Crystal record: LaY4Ta2O12 (Cm)

This crystal was modelled from La5Ta2O12 (C2/m) by replacing 80% of the La by Y in an ordered pattern.

Method
The DFT code relaxed the cell in r2SCAN, with the DFT code's soft PAW datasets, plane waves to 500 eV, Gaussian smearing of 0.1 eV. A copy was also relaxed with PBEsol and the machine-learned potential SevenNet-l3i5.

Computing times, on virtual CPUs of a shared AMD EPYC server
Method | k-points | One run
r2SCAN | 6×6×5 | 3.2 min on 1 CPU
PBEsol | 6×6×5 | 2.2 min on 1 CPU
r2SCAN+D3(BJ)-ATM | 6×6×5 | 2.1 min on 1 CPU
HISS+SOC | 6×6×5 | 9.7 min on 16 CPUs
HSE06 | 6×6×5 | 3.1 min on 8 CPUs
SevenNet-l3i5 | n/a | under 1 s on 1 CPU
One run is the wall time to compute the 19-atom cell from scratch, at fixed geometry with those k-points, plus any analysis of its bands, orbitals and charges, which differs between methods.

The density of states is a broadened average over interpolated bands, and can be 20% or more from the value at the Fermi level itself. A review of the runs doubts the band gap and density of states, as a missing or small moment may come from starting with too little spin, or none.

Properties
Property | r2SCAN | PBEsol | SevenNet-l3i5
Formation energy (eV/atom) | −3.607 | −3.394 | −3.308
Volume per atom (Å³) | 13.82 | 13.58 | 14.17
Bulk modulus (GPa) | n/a | 159 | 146
Density of states within 0.4 eV of E_F (states/eV per atom) | 0.08 | 0.07 | n/a

It has no band gap in r2SCAN, and the states at the Fermi level are mainly Ta d and O p. It has none in HISS+SOC or HSE06 either.

Stability
At 0 K, r2SCAN finds no imaginary vibration at the zone centre. Its r2SCAN energy of mixing from La5Ta2O12 and Y5Ta2O12 in the C2/m structure is +16 meV/atom.

Structure
data_LaY4Ta2O12
_symmetry_space_group_name_H-M 'Cm'
_symmetry_Int_Tables_number 8
_cell_length_a 12.458
_cell_length_b 5.914
_cell_length_c 7.451
_cell_angle_alpha 90
_cell_angle_beta 106.95
_cell_angle_gamma 90
loop_
_atom_site_label
_atom_site_fract_x
_atom_site_fract_y
_atom_site_fract_z
O1 0.998 0 0.3082
O2 0.0056 0 0.6971
O3 0.5054 0 0.3164
O4 0.4992 0 0.6928
O5 0.3453 0.2575 0.912
O6 0.1501 0.2582 0.0735
O7 0.3372 0.2406 0.4269
O8 0.1643 0.2641 0.5837
Y1 0.9976 0 0.997
Y2 0.6963 0 0.8584
La1 0.3025 0 0.1339
Y3 0.6916 0 0.3282
Y4 0.3075 0 0.6681
Ta1 0.0012 0.2407 0.5038